Crystal record: Hg8Zn4Se6Te3S3 (Cm)

Hg8Zn4Se6Te3S3 was modelled from Hg4Zn2Se3Te3 (P3m1; itself made from HgTe by substitution) by replacing 50% of the Te by S in an ordered pattern.

Method
We optimised the atoms and lattice with plane-wave r2SCAN in VASP, keeping the symmetry. For comparison we relaxed it with PBEsol (VASP).

Computing times, on virtual CPUs of a shared Intel Xeon server
Method | k-points | One run
r2SCAN (VASP) | 5×5×5 | 17 min on 16 CPUs
PBEsol (VASP) | 5×5×5 | 4.9 min on 12 CPUs
HSE06 (VASP) | 3×3×3 | 59 min on 16 CPUs
One run is the wall time to compute the 24-atom cell from scratch, at fixed geometry with those k-points, plus any analysis of its bands, orbitals and charges, which differs between methods.

The formation energy's elemental references include the S8 molecule.

Properties
Formation energy (eV/atom): r2SCAN gives −0.370, PBEsol gives −0.289
Volume per atom (Å³): r2SCAN gives 27.65, PBEsol gives 27.08

It has no band gap in r2SCAN.

Stability
At 0 K, the machine-learned potential PET-MAD-S 1.6 finds no imaginary vibration in a supercell of 48 atoms.

Structure
data_Hg8Zn4Se6Te3S3
_symmetry_space_group_name_H-M 'Cm'
_symmetry_Int_Tables_number 8
_cell_length_a 42.971
_cell_length_b 4.27
_cell_length_c 7.334
_cell_angle_alpha 90
_cell_angle_beta 99.52
_cell_angle_gamma 90
loop_
_atom_site_label
_atom_site_fract_x
_atom_site_fract_y
_atom_site_fract_z
Zn1 0.1713 0 0.8581
Zn2 0.6713 0 0.3121
Zn3 0.7442 0 0.7402
Zn4 0.2473 0 0.2498
Se1 0.5649 0 0.5736
Se2 0.0675 0 0.0636
Se3 0.2293 0 0.9002
Se4 0.7293 0 0.3898
Se5 0.8021 0 0.7916
Se6 0.3048 0 0.3198
S1 0.6547 0 0.9853
Te1 0.1533 0 0.4864
Te2 0.8896 0 0.1992
S2 0.391 0 0.7426
S3 0.4839 0 0.1418
Te3 0.973 0 0.6381
Hg1 0.0049 0 0.995
Hg2 0.5026 0 0.4954
Hg3 0.5935 0 0.9295
Hg4 0.0877 0 0.4258
Hg5 0.8219 0 0.1495
Hg6 0.332 0 0.6862
Hg7 0.4253 0 0.0975
Hg8 0.9045 0 0.5787